Relaxed structures: Mg2Y3

Films of Mg2Y3 were cut with (110) or (101) faces. Each has the bulk's composition, and bare surfaces. The in-plane lattice was held at the bulk's, and all atoms relaxed.

The (110) surface of Mg2Y3 (P4/mmm), 10.4 Å film, relaxed in r2SCAN:
40
Lattice="20.4901 0 0 0 5.3202 0 0 0 20.8336" pbc="T T F"
Mg 1.923 0 6.332
Mg 18.567 0 6.332
Mg 5.856 0 6.43
Mg 14.634 0 6.43
Y 3.87 2.66 6.533
Y 16.62 2.66 6.533
Y 0 2.66 6.591
Y 7.788 2.66 6.683
Y 12.702 2.66 6.683
Y 10.245 0 6.807
Y 0 0 9.02
Y 3.834 0 8.973
Y 16.656 0 8.973
Y 7.757 0 9.104
Y 12.733 0 9.104
Y 10.245 2.66 9.071
Mg 1.955 2.66 9.175
Mg 5.717 2.66 9.163
Mg 14.773 2.66 9.163
Mg 18.535 2.66 9.175
Mg 1.955 0 11.659
Mg 5.717 0 11.671
Mg 14.773 0 11.671
Mg 18.535 0 11.659
Y 7.757 2.66 11.73
Y 12.733 2.66 11.73
Y 10.245 0 11.762
Y 0 2.66 11.813
Y 3.834 2.66 11.86
Y 16.656 2.66 11.86
Y 10.245 2.66 14.027
Y 0 0 14.243
Y 7.788 0 14.151
Y 12.702 0 14.151
Y 3.87 0 14.301
Y 16.62 0 14.301
Mg 5.856 2.66 14.404
Mg 14.634 2.66 14.404
Mg 1.923 2.66 14.502
Mg 18.567 2.66 14.502

The (110) surface of Mg2Y3 (P4/mmm), 10.4 Å film, relaxed in PBEsol:
40
Lattice="20.1678 0 0 0 5.2236 0 0 0 20.8336" pbc="T T F"
Mg 1.897 0 6.342
Mg 18.271 0 6.342
Mg 5.787 0 6.47
Mg 14.381 0 6.47
Y 3.815 2.612 6.622
Y 16.353 2.612 6.622
Y 0 2.612 6.673
Y 10.084 0 6.832
Y 7.696 2.612 6.752
Y 12.472 2.612 6.752
Y 0 0 9.013
Y 3.776 0 8.976
Y 16.392 0 8.976
Y 7.686 0 9.123
Y 12.482 0 9.123
Y 10.084 2.612 9.11
Mg 1.919 2.612 9.216
Mg 5.654 2.612 9.199
Mg 14.514 2.612 9.199
Mg 18.249 2.612 9.216
Mg 1.919 0 11.617
Mg 5.654 0 11.635
Mg 14.514 0 11.635
Mg 18.249 0 11.617
Y 10.084 0 11.724
Y 7.686 2.612 11.711
Y 12.482 2.612 11.711
Y 0 2.612 11.821
Y 3.776 2.612 11.857
Y 16.392 2.612 11.857
Y 10.084 2.612 14.002
Y 7.696 0 14.082
Y 12.472 0 14.082
Y 0 0 14.16
Y 3.815 0 14.212
Y 16.353 0 14.212
Mg 5.787 2.612 14.363
Mg 14.381 2.612 14.363
Mg 1.897 2.612 14.492
Mg 18.271 2.612 14.492

The (101) surface of Mg2Y3 (P4/mmm), 10.9 Å film, relaxed in r2SCAN:
30
Lattice="20.8325 0 0 0 3.7619 0 0 0 23.202" pbc="T T F"
Mg 2.066 1.881 6.461
Y 12.484 0 6.675
Mg 5.566 1.881 7.172
Y 16.309 0 7.299
Y 20.293 0 7.79
Y 9.544 1.881 7.784
Y 3.272 0 8.806
Mg 14.09 1.881 8.78
Mg 18.057 1.881 9.294
Y 6.949 0 9.535
Y 11.594 0 10.007
Mg 0.855 1.881 10.064
Y 15.831 0 10.855
Mg 4.737 1.881 11.099
Y 19.482 0 11.601
Y 9.066 1.881 11.601
Mg 13.395 1.881 12.103
Y 2.301 0 12.347
Mg 17.277 1.881 13.137
Y 6.538 0 13.195
Y 11.183 0 13.667
Mg 0.075 1.881 13.908
Y 14.86 0 14.396
Mg 4.042 1.881 14.422
Y 18.672 0 15.412
Y 8.588 1.881 15.418
Y 1.823 0 15.903
Mg 12.566 1.881 16.03
Y 5.648 0 16.527
Mg 16.066 1.881 16.741

The (101) surface of Mg2Y3 (P4/mmm), 10.9 Å film, relaxed in PBEsol:
30
Lattice="20.5032 0 0 0 3.6936 0 0 0 23.202" pbc="T T F"
Mg 2.029 1.847 6.497
Y 12.258 0 6.804
Mg 5.512 1.847 7.199
Y 16.026 0 7.364
Y 19.968 0 7.829
Y 9.384 1.847 7.933
Y 3.227 0 8.823
Mg 13.86 1.847 8.864
Mg 17.772 1.847 9.322
Y 6.83 0 9.568
Y 11.394 0 10.068
Mg 0.843 1.847 10.06
Y 15.606 0 10.882
Mg 4.633 1.847 11.091
Y 19.174 0 11.601
Y 8.923 1.847 11.601
Mg 13.212 1.847 12.111
Y 2.24 0 12.32
Y 6.451 0 13.134
Mg 17.002 1.847 13.142
Y 11.015 0 13.634
Mg 0.074 1.847 13.879
Mg 3.986 1.847 14.338
Y 14.618 0 14.379
Y 8.462 1.847 15.269
Y 18.381 0 15.373
Y 1.82 0 15.838
Mg 12.333 1.847 16.003
Y 5.587 0 16.398
Mg 15.817 1.847 16.705
